Relaxed structures: Zr7TaC4N4

In Zr7TaC4N4, one Zr atom in 21 (site 3 of 7) was replaced by Mo, Hf or Bi. All runs used one cell of 48 atoms, in which the atoms and the lattice relaxed.

Zr7TaC4N4 (Pm), relaxed in HSEsol:
{"group": "Pm", "cell": {"a": 7.722, "b": 3.182, "c": 7.778, "beta": 90.64}, "sites": [["C", "1a", 0.2503, 0, 0.2478], ["C", "1a", 0.5018, 0, 0.4979], ["C", "1a", 0.7538, 0, 0.7503], ["C", "1b", 0.2363, 0.5, 0.7522], ["N", "1a", 0.0004, 0, 0.9951], ["N", "1b", 0.5015, 0.5, 0.0015], ["N", "1b", 0.7563, 0.5, 0.2463], ["N", "1b", 0.9991, 0.5, 0.5052], ["Ta", "1a", 0.0394, 0, 0.7156], ["Zr", "1a", 0.4524, 0, 0.7885], ["Zr", "1a", 0.5444, 0, 0.2066], ["Zr", "1a", 0.963, 0, 0.2944], ["Zr", "1b", 0.2091, 0.5, 0.0451], ["Zr", "1b", 0.2914, 0.5, 0.4608], ["Zr", "1b", 0.7105, 0.5, 0.5399], ["Zr", "1b", 0.7904, 0.5, 0.9529]]}

Mo substituting for Zr (site 3 of 7) in Zr7TaC4N4 (Pm), 1 in 21, relaxed in r2SCAN:
48
Lattice="-7.7562 0 0.0046 0.0464 0 -7.8683 0 -9.6135 0" pbc="T T T"
N -7.709 -6.409 -7.832
N -7.709 -3.205 -7.832
Zr -6.073 -8.012 -7.482
Zr -6.079 -4.807 -7.498
Zr -6.073 -1.602 -7.482
Zr -3.479 -6.419 -6.199
Zr -3.479 -3.194 -6.199
Zr -3.464 0 -6.195
C -1.776 -8.013 -5.928
C -5.822 -6.417 -5.893
C -1.801 -4.807 -5.927
C -5.822 -3.197 -5.893
C -1.776 -1.6 -5.928
C -5.828 0 -5.902
Ta -0.283 -6.395 -5.658
Ta -0.283 -3.219 -5.658
Ta -0.27 0 -5.621
Zr -5.51 -8.042 -4.216
Zr -5.5 -4.807 -4.243
Zr -5.51 -1.572 -4.216
N 0.023 -4.807 -3.976
N 0.02 -8.079 -3.944
C -3.878 -6.414 -3.912
C -3.878 -3.2 -3.912
N 0.02 -1.535 -3.944
C -3.856 0 -3.915
Zr -2.228 -8.006 -3.634
Zr -2.238 -4.807 -3.633
Zr -2.228 -1.607 -3.634
Zr -7.46 -6.454 -2.304
Zr -7.46 -3.159 -2.304
Mo -7.511 0 -2.249
C -1.931 -6.411 -1.956
C -1.931 -3.202 -1.956
C -1.874 0 -1.967
N -5.862 -8.053 -1.927
N -5.865 -4.807 -1.931
N -5.862 -1.561 -1.927
Zr -4.212 -6.412 -1.626
Zr -4.212 -3.202 -1.626
Zr -4.209 0 -1.627
Zr -1.595 -8.017 -0.369
Zr -1.631 -4.807 -0.366
Zr -1.595 -1.597 -0.369
N -3.876 -8.014 -0.014
N -3.887 -4.807 -0.014
N -3.876 -1.6 -0.014
N -7.746 0 -0.005

Mo substituting for Zr (site 3 of 7) in Zr7TaC4N4 (Pm), 1 in 21, relaxed in PBEsol:
48
Lattice="-7.6982 0 0.021 0.0627 0 -7.7918 0 -9.5506 0" pbc="T T T"
N 0.063 -6.367 -7.76
N 0.063 -3.183 -7.76
Zr -6.014 -7.961 -7.406
Zr -6.019 -4.775 -7.416
Zr -6.014 -1.589 -7.406
Zr -3.44 -6.375 -6.141
Zr -3.44 -3.176 -6.141
Zr -3.425 0 -6.139
C -1.754 -7.961 -5.866
C -1.775 -4.775 -5.864
C -1.754 -1.59 -5.866
C -5.759 -6.376 -5.815
C -5.759 -3.175 -5.815
C -5.764 0 -5.824
Ta -0.262 -6.356 -5.588
Ta -0.262 -3.195 -5.588
Ta -0.248 0 -5.556
Zr -5.457 -7.986 -4.158
Zr -5.449 -4.775 -4.18
Zr -5.457 -1.565 -4.158
N 0.029 -8.03 -3.904
C -3.839 -6.371 -3.868
N 0.029 -4.775 -3.939
C -3.839 -3.179 -3.868
N 0.029 -1.521 -3.904
C -3.818 0 -3.87
Zr -2.202 -7.956 -3.596
Zr -2.214 -4.775 -3.593
Zr -2.202 -1.595 -3.596
Zr -7.397 -6.403 -2.265
Zr -7.397 -3.148 -2.265
Mo -7.444 0 -2.233
C -1.849 0 -1.955
N -5.829 -8.013 -1.898
C -1.92 -6.371 -1.94
N -5.817 -4.775 -1.9
C -1.92 -3.179 -1.94
N -5.829 -1.537 -1.898
Zr -4.184 -6.371 -1.595
Zr -4.184 -3.18 -1.595
Zr -4.176 0 -1.597
Zr -1.584 -7.962 -0.357
Zr -1.615 -4.775 -0.356
Zr -1.584 -1.588 -0.357
N -3.847 -7.96 -0.004
N -3.858 -4.775 0
N -3.847 -1.591 -0.004
N -7.684 0 -0.004

Mo substituting for Zr (site 3 of 7) in Zr7TaC4N4 (Pm), 1 in 21, relaxed in HSE06:
48
Lattice="-7.7193 0 0.0089 0.0505 0 -7.8259 0 -9.5693 0" pbc="T T T"
N -7.665 -6.379 -7.788
N -7.665 -3.19 -7.788
Zr -6.046 -4.785 -7.453
Zr -6.041 -7.974 -7.438
Zr -6.041 -1.595 -7.438
Zr -3.458 -6.391 -6.164
Zr -3.458 -3.178 -6.164
Zr -3.445 0 -6.158
C -1.771 -7.977 -5.894
C -5.787 -6.387 -5.861
C -1.794 -4.785 -5.891
C -5.787 -3.182 -5.861
C -1.771 -1.592 -5.894
C -5.792 0 -5.871
Ta -0.278 -6.369 -5.621
Ta -0.278 -3.201 -5.621
Ta -0.267 0 -5.595
Zr -5.482 -8.006 -4.191
Zr -5.471 -4.785 -4.219
Zr -5.482 -1.563 -4.191
N 0.024 -4.785 -3.953
N 0.021 -8.038 -3.923
C -3.858 -6.385 -3.888
C -3.858 -3.184 -3.888
N 0.021 -1.531 -3.923
C -3.832 0 -3.893
Zr -2.218 -7.969 -3.611
Zr -2.228 -4.785 -3.611
Zr -2.218 -1.6 -3.611
Zr -7.425 -6.426 -2.287
Zr -7.425 -3.143 -2.287
Mo -7.472 0 -2.23
C -1.868 0 -1.95
N -5.832 -8.012 -1.915
C -1.92 -6.381 -1.942
N -5.835 -4.785 -1.918
C -1.92 -3.188 -1.942
N -5.832 -1.557 -1.915
Zr -4.191 -6.383 -1.617
Zr -4.191 -3.186 -1.617
Zr -4.186 0 -1.616
Zr -1.585 -7.981 -0.368
Zr -1.621 -4.785 -0.362
Zr -1.585 -1.589 -0.368
N -3.857 -7.977 -0.016
N -3.869 -4.785 -0.015
N -3.857 -1.592 -0.016
N -7.712 0 -0.003

Mo substituting for Zr (site 3 of 7) in Zr7TaC4N4 (Pm), 1 in 21, relaxed in HSEsol:
48
Lattice="-7.6788 0 0.0124 0.0539 0 -7.7773 0 -9.5167 0" pbc="T T T"
N -7.621 -6.344 -7.736
N -7.621 -3.173 -7.736
Zr -6.008 -7.931 -7.394
Zr -6.012 -4.758 -7.407
Zr -6.008 -1.586 -7.394
Zr -3.437 -6.355 -6.128
Zr -3.437 -3.162 -6.128
Zr -3.424 0 -6.123
C -1.759 -7.933 -5.857
C -1.78 -4.758 -5.853
C -1.759 -1.583 -5.857
C -5.752 -6.353 -5.819
C -5.752 -3.164 -5.819
C -5.757 0 -5.83
Ta -0.27 -6.335 -5.579
Ta -0.27 -3.182 -5.579
Ta -0.26 0 -5.558
Zr -5.451 -7.961 -4.16
Zr -5.441 -4.758 -4.187
Zr -5.451 -1.555 -4.16
N 0.022 -7.996 -3.9
C -3.835 -6.35 -3.862
N 0.025 -4.758 -3.928
C -3.835 -3.167 -3.862
N 0.022 -1.521 -3.9
C -3.81 0 -3.867
Zr -2.204 -7.926 -3.589
Zr -2.214 -4.758 -3.588
Zr -2.204 -1.591 -3.589
Zr -7.384 -6.388 -2.271
Zr -7.384 -3.128 -2.271
Mo -7.429 0 -2.219
N -5.805 -7.973 -1.901
C -1.912 -6.346 -1.931
N -5.804 -4.758 -1.903
C -1.912 -3.17 -1.931
N -5.805 -1.544 -1.901
C -1.854 0 -1.941
Zr -4.171 -6.348 -1.602
Zr -4.171 -3.168 -1.602
Zr -4.164 0 -1.602
Zr -1.575 -7.936 -0.363
Zr -1.609 -4.758 -0.357
Zr -1.575 -1.581 -0.363
N -3.837 -7.933 -0.013
N -3.849 -4.758 -0.011
N -3.837 -1.584 -0.013
N -7.669 0 -0.003

Hf substituting for Zr (site 3 of 7) in Zr7TaC4N4 (Pm), 1 in 21, relaxed in r2SCAN:
48
Lattice="-7.7939 0 0.0147 0.0572 0 -7.8617 0 -9.6346 0" pbc="T T T"
N 0.051 -6.423 -7.82
N 0.051 -3.211 -7.82
N -7.733 0 -7.821
Zr -6.102 -8.03 -7.476
Zr -6.104 -4.817 -7.476
Zr -6.102 -1.605 -7.476
Zr -3.481 -6.423 -6.189
Zr -3.481 -3.211 -6.189
Zr -3.478 0 -6.19
C -1.79 -8.027 -5.912
C -5.838 -6.424 -5.885
C -1.792 -4.817 -5.913
C -5.838 -3.211 -5.885
C -1.79 -1.607 -5.912
C -5.836 0 -5.888
Ta -0.272 -6.423 -5.634
Ta -0.272 -3.212 -5.634
Ta -0.268 0 -5.63
Zr -5.506 -8.031 -4.235
Zr -5.508 -4.817 -4.233
Zr -5.506 -1.604 -4.235
N -7.758 -4.817 -3.955
N -7.755 -8.055 -3.943
C -3.884 -6.425 -3.907
C -3.884 -3.21 -3.907
N -7.755 -1.58 -3.943
C -3.882 0 -3.908
Zr -2.242 -8.031 -3.62
Zr -2.245 -4.817 -3.62
Zr -2.242 -1.604 -3.62
Zr -7.49 -6.424 -2.3
Zr -7.49 -3.21 -2.3
Hf -7.488 0 -2.3
N -5.894 -8.049 -1.922
C -1.937 -6.423 -1.945
N -5.884 -4.817 -1.923
C -1.937 -3.211 -1.945
N -5.894 -1.585 -1.922
C -1.918 0 -1.949
Zr -4.231 -6.424 -1.617
Zr -4.231 -3.211 -1.617
Zr -4.227 0 -1.618
Zr -1.629 -8.029 -0.355
Zr -1.632 -4.817 -0.355
Zr -1.629 -1.606 -0.355
N -3.907 -8.029 -0.007
N -3.909 -4.817 -0.005
N -3.907 -1.606 -0.007

Hf substituting for Zr (site 3 of 7) in Zr7TaC4N4 (Pm), 1 in 21, relaxed in PBEsol:
48
Lattice="-7.7364 0 0.0287 0.071 0 -7.7892 0 -9.5727 0" pbc="T T T"
N 0.065 -6.382 -7.749
N 0.065 -3.191 -7.749
N -7.664 0 -7.735
Zr -6.043 -7.978 -7.403
Zr -6.045 -4.786 -7.402
Zr -6.043 -1.595 -7.403
Zr -3.444 -6.382 -6.134
Zr -3.444 -3.191 -6.134
Zr -3.442 0 -6.135
C -1.77 -7.976 -5.854
C -1.771 -4.786 -5.854
C -1.77 -1.596 -5.854
C -5.776 -6.383 -5.813
C -5.776 -3.19 -5.813
C -5.775 0 -5.816
Ta -0.253 -6.383 -5.571
Ta -0.253 -3.19 -5.571
Ta -0.25 0 -5.571
Zr -5.459 -7.98 -4.177
Zr -5.461 -4.786 -4.175
Zr -5.459 -1.593 -4.177
N -7.694 -7.997 -3.899
C -3.845 -6.383 -3.864
N -7.697 -4.786 -3.909
C -3.845 -3.189 -3.864
N -7.694 -1.576 -3.899
C -3.843 0 -3.866
Zr -2.217 -7.979 -3.585
Zr -2.219 -4.786 -3.584
Zr -2.217 -1.594 -3.585
Zr -7.428 -6.383 -2.264
Zr -7.428 -3.19 -2.264
Hf -7.426 0 -2.264
N -5.844 -7.994 -1.895
C -1.926 -6.382 -1.932
N -5.836 -4.786 -1.895
C -1.926 -3.191 -1.932
N -5.844 -1.579 -1.895
C -1.91 0 -1.935
Zr -4.204 -6.383 -1.589
Zr -4.204 -3.19 -1.589
Zr -4.199 0 -1.59
Zr -1.617 -7.977 -0.349
Zr -1.621 -4.786 -0.348
Zr -1.617 -1.596 -0.349
N -3.878 -7.977 0.004
N -3.88 -4.786 0.005
N -3.878 -1.596 0.004

Hf substituting for Zr (site 3 of 7) in Zr7TaC4N4 (Pm), 1 in 21, relaxed in HSE06:
48
Lattice="-7.7602 0 0.02 0.0624 0 -7.8228 0 -9.5943 0" pbc="T T T"
N 0.058 -6.396 -7.785
N 0.058 -3.198 -7.785
N -7.694 0 -7.777
Zr -6.071 -7.996 -7.434
Zr -6.073 -4.797 -7.435
Zr -6.071 -1.599 -7.434
Zr -3.461 -6.396 -6.156
Zr -3.461 -3.198 -6.156
Zr -3.459 0 -6.157
C -1.785 -7.994 -5.88
C -5.805 -6.397 -5.854
C -1.786 -4.797 -5.88
C -5.805 -3.197 -5.854
C -1.785 -1.6 -5.88
C -5.804 0 -5.856
Ta -0.265 -6.396 -5.601
Ta -0.265 -3.198 -5.601
Ta -0.263 0 -5.599
Zr -5.478 -7.997 -4.213
Zr -5.48 -4.797 -4.211
Zr -5.478 -1.598 -4.213
N -7.72 -8.014 -3.92
C -3.865 -6.397 -3.885
N -7.722 -4.797 -3.929
C -3.865 -3.197 -3.885
N -7.72 -1.581 -3.92
C -3.864 0 -3.885
Zr -2.234 -7.997 -3.599
Zr -2.235 -4.797 -3.598
Zr -2.234 -1.597 -3.599
Zr -7.457 -6.396 -2.282
Zr -7.457 -3.198 -2.282
Hf -7.454 0 -2.282
N -5.863 -8.01 -1.91
C -1.926 -6.396 -1.933
N -5.856 -4.797 -1.91
C -1.926 -3.198 -1.933
N -5.863 -1.584 -1.91
C -1.914 0 -1.935
Zr -4.21 -6.397 -1.608
Zr -4.21 -3.198 -1.608
Zr -4.206 0 -1.608
Zr -1.62 -7.995 -0.35
Zr -1.62 -1.6 -0.35
Zr -1.622 -4.797 -0.35
N -3.891 -7.995 -0.005
N -3.893 -4.797 -0.004
N -3.891 -1.599 -0.005

Hf substituting for Zr (site 3 of 7) in Zr7TaC4N4 (Pm), 1 in 21, relaxed in HSEsol:
48
Lattice="-7.7181 0 0.022 0.0641 0 -7.7765 0 -9.5414 0" pbc="T T T"
N 0.06 -6.361 -7.739
N 0.06 -3.18 -7.739
N -7.651 0 -7.73
Zr -6.038 -7.952 -7.392
Zr -6.04 -4.771 -7.392
Zr -6.038 -1.59 -7.392
Zr -3.441 -6.361 -6.122
Zr -3.441 -3.181 -6.122
Zr -3.439 0 -6.124
C -1.774 -7.95 -5.844
C -5.77 -6.362 -5.817
C -1.775 -4.771 -5.845
C -5.77 -3.18 -5.817
C -1.774 -1.591 -5.844
C -5.769 0 -5.819
Ta -0.26 -6.361 -5.565
Ta -0.26 -3.18 -5.565
Ta -0.258 0 -5.563
Zr -5.448 -7.953 -4.183
Zr -5.45 -4.771 -4.181
Zr -5.448 -1.589 -4.183
N -7.678 -7.97 -3.897
C -3.842 -6.362 -3.86
N -7.68 -4.771 -3.905
C -3.842 -3.179 -3.86
N -7.678 -1.572 -3.897
C -3.841 0 -3.861
Zr -2.219 -7.953 -3.578
Zr -2.22 -4.771 -3.577
Zr -2.219 -1.588 -3.578
Zr -7.414 -6.361 -2.267
Zr -7.414 -3.18 -2.267
Hf -7.411 0 -2.267
N -5.831 -7.966 -1.897
C -1.917 -6.361 -1.923
N -5.824 -4.771 -1.897
C -1.917 -3.18 -1.923
N -5.831 -1.575 -1.897
C -1.905 0 -1.926
Zr -4.19 -6.361 -1.594
Zr -4.19 -3.18 -1.594
Zr -4.186 0 -1.595
Zr -1.61 -7.951 -0.347
Zr -1.612 -4.771 -0.347
Zr -1.61 -1.591 -0.347
N -3.87 -7.951 -0.003
N -3.871 -4.771 -0.002
N -3.87 -1.59 -0.003

Bi substituting for Zr (site 3 of 7) in Zr7TaC4N4 (Pm), 1 in 21, relaxed in r2SCAN:
48
Lattice="-7.8327 0 0.0148 0.0574 0 -7.909 0 -9.6902 0" pbc="T T T"
N -3.868 -8.077 -7.895
N -7.771 -6.462 -7.857
N -7.771 -3.228 -7.857
N -3.868 -1.614 -7.895
N -0.014 0 -7.736
Zr -6.104 -8.062 -7.497
Zr -6.116 -4.845 -7.524
Zr -6.104 -1.628 -7.497
Zr -3.496 -6.46 -6.234
Zr -3.496 -3.23 -6.234
Zr -3.526 0 -6.213
C -1.818 -8.072 -5.94
C -5.853 -6.456 -5.935
C -1.804 -4.845 -5.945
C -5.853 -3.234 -5.935
C -1.818 -1.618 -5.94
C -5.888 0 -5.905
Ta -0.275 -6.437 -5.692
Ta -0.275 -3.253 -5.692
Ta -0.317 0 -5.695
Zr -5.543 -8.062 -4.252
Zr -5.518 -4.845 -4.276
Zr -5.543 -1.628 -4.252
N 0.029 -7.888 -4.093
N 0.029 -1.802 -4.093
N -7.779 -4.845 -3.988
C -3.893 -6.461 -3.939
C -3.893 -3.229 -3.939
C -3.927 0 -3.922
Zr -2.282 -8.058 -3.66
Zr -2.245 -4.845 -3.652
Zr -2.282 -1.633 -3.66
Zr -7.506 -6.458 -2.326
Zr -7.506 -3.232 -2.326
Bi -7.635 0 -2.266
C -1.918 -6.464 -1.964
C -1.918 -3.227 -1.964
N -5.787 -7.927 -1.935
N -5.89 -4.845 -1.943
N -5.787 -1.763 -1.935
C -2.096 0 -1.91
Zr -4.221 -6.431 -1.625
Zr -4.221 -3.259 -1.625
Zr -4.272 0 -1.589
Zr -1.623 -4.845 -0.356
Zr -1.657 -8.069 -0.336
Zr -1.657 -1.621 -0.336
N -3.913 -4.845 0.004

Bi substituting for Zr (site 3 of 7) in Zr7TaC4N4 (Pm), 1 in 21, relaxed in PBEsol:
48
Lattice="-7.7739 0 0.0301 0.0726 0 -7.834 0 -9.6246 0" pbc="T T T"
N -3.825 -8.02 -7.813
N -7.7 -6.417 -7.771
N -7.7 -3.208 -7.771
N -3.825 -1.605 -7.813
N 0.003 0 -7.66
Zr -6.057 -4.812 -7.451
Zr -6.049 -8.009 -7.421
Zr -6.049 -1.616 -7.421
Zr -3.461 -6.417 -6.174
Zr -3.461 -3.208 -6.174
Zr -3.483 0 -6.154
C -1.796 -8.017 -5.88
C -5.793 -6.412 -5.861
C -1.785 -4.812 -5.889
C -5.793 -3.212 -5.861
C -1.796 -1.608 -5.88
C -5.821 0 -5.833
Ta -0.259 -6.392 -5.633
Ta -0.259 -3.232 -5.633
Ta -0.289 0 -5.612
Zr -5.491 -8.006 -4.195
Zr -5.472 -4.812 -4.216
Zr -5.491 -1.619 -4.195
N 0.032 -7.856 -4.053
N 0.032 -1.769 -4.053
C -3.854 -6.416 -3.894
N -7.72 -4.812 -3.943
C -3.854 -3.209 -3.894
C -3.885 0 -3.877
Zr -2.254 -8.005 -3.617
Zr -2.219 -4.812 -3.614
Zr -2.254 -1.619 -3.617
Zr -7.442 -6.409 -2.292
Zr -7.442 -3.216 -2.292
Bi -7.539 0 -2.241
N -5.752 -7.883 -1.904
C -1.907 -6.42 -1.948
N -5.841 -4.812 -1.914
C -1.907 -3.204 -1.948
N -5.752 -1.741 -1.904
C -2.073 0 -1.898
Zr -4.189 -6.388 -1.594
Zr -4.189 -3.236 -1.594
Zr -4.245 0 -1.565
Zr -1.61 -4.812 -0.352
Zr -1.644 -8.018 -0.329
Zr -1.644 -1.607 -0.329
N -3.883 -4.812 0.015

Bi substituting for Zr (site 3 of 7) in Zr7TaC4N4 (Pm), 1 in 21, relaxed in HSE06:
48
Lattice="-7.7979 0 0.0191 0.0615 0 -7.869 0 -9.6473 0" pbc="T T T"
N -3.847 -8.041 -7.855
N -3.847 -1.606 -7.855
N -7.731 -6.433 -7.818
N -7.731 -3.215 -7.818
N -0.006 0 -7.699
Zr -6.073 -8.025 -7.455
Zr -6.085 -4.824 -7.483
Zr -6.073 -1.622 -7.455
Zr -3.477 -6.432 -6.2
Zr -3.477 -3.216 -6.2
Zr -3.505 0 -6.18
C -1.813 -8.035 -5.906
C -5.823 -6.428 -5.903
C -1.799 -4.824 -5.915
C -5.823 -3.219 -5.903
C -1.813 -1.612 -5.906
C -5.852 0 -5.876
Ta -0.271 -6.409 -5.66
Ta -0.271 -3.238 -5.66
Ta -0.309 0 -5.659
Zr -5.491 -4.824 -4.254
Zr -5.515 -8.027 -4.229
Zr -5.515 -1.62 -4.229
N 0.03 -7.869 -4.071
N 0.03 -1.779 -4.071
N -7.745 -4.824 -3.963
C -3.875 -6.432 -3.917
C -3.875 -3.215 -3.917
C -3.907 0 -3.899
Zr -2.273 -8.021 -3.639
Zr -2.236 -4.824 -3.634
Zr -2.273 -1.626 -3.639
Zr -7.472 -6.432 -2.313
Zr -7.472 -3.215 -2.313
Bi -7.604 0 -2.241
C -1.907 -6.435 -1.952
C -1.907 -3.213 -1.952
N -5.757 -7.891 -1.923
N -5.864 -4.824 -1.931
N -5.757 -1.756 -1.923
C -2.082 0 -1.899
Zr -4.2 -6.403 -1.616
Zr -4.2 -3.244 -1.616
Zr -4.249 0 -1.579
Zr -1.614 -4.824 -0.353
Zr -1.647 -8.034 -0.33
Zr -1.647 -1.614 -0.33
N -3.895 -4.824 0.003

Bi substituting for Zr (site 3 of 7) in Zr7TaC4N4 (Pm), 1 in 21, relaxed in HSEsol:
48
Lattice="-7.755 0 0.0202 0.0625 0 -7.8202 0 -9.593 0" pbc="T T T"
N -3.824 -7.995 -7.806
N -7.687 -6.396 -7.769
N -7.687 -3.197 -7.769
N -3.824 -1.598 -7.806
N -0.002 0 -7.653
Zr -6.042 -7.981 -7.412
Zr -6.052 -4.797 -7.44
Zr -6.042 -1.612 -7.412
Zr -3.459 -6.396 -6.164
Zr -3.459 -3.197 -6.164
Zr -3.485 0 -6.145
C -1.802 -7.989 -5.87
C -5.79 -6.392 -5.864
C -1.789 -4.797 -5.879
C -5.79 -3.201 -5.864
C -1.802 -1.604 -5.87
C -5.816 0 -5.837
Ta -0.268 -6.373 -5.624
Ta -0.268 -3.22 -5.624
Ta -0.301 0 -5.616
Zr -5.486 -7.983 -4.199
Zr -5.463 -4.797 -4.223
Zr -5.486 -1.61 -4.199
N 0.027 -7.833 -4.045
N 0.027 -1.76 -4.045
C -3.853 -6.396 -3.892
N -7.704 -4.797 -3.94
C -3.853 -3.197 -3.892
C -3.884 0 -3.873
Zr -2.258 -7.977 -3.615
Zr -2.221 -4.797 -3.61
Zr -2.258 -1.616 -3.615
Zr -7.43 -6.395 -2.298
Zr -7.43 -3.198 -2.298
Bi -7.552 0 -2.231
N -5.73 -7.851 -1.908
C -1.898 -6.399 -1.94
N -5.831 -4.797 -1.918
C -1.898 -3.194 -1.94
N -5.73 -1.742 -1.908
C -2.066 0 -1.89
Zr -4.177 -6.367 -1.601
Zr -4.177 -3.226 -1.601
Zr -4.228 0 -1.567
Zr -1.603 -4.797 -0.35
Zr -1.635 -7.99 -0.328
Zr -1.635 -1.603 -0.328
N -3.873 -4.797 0.005
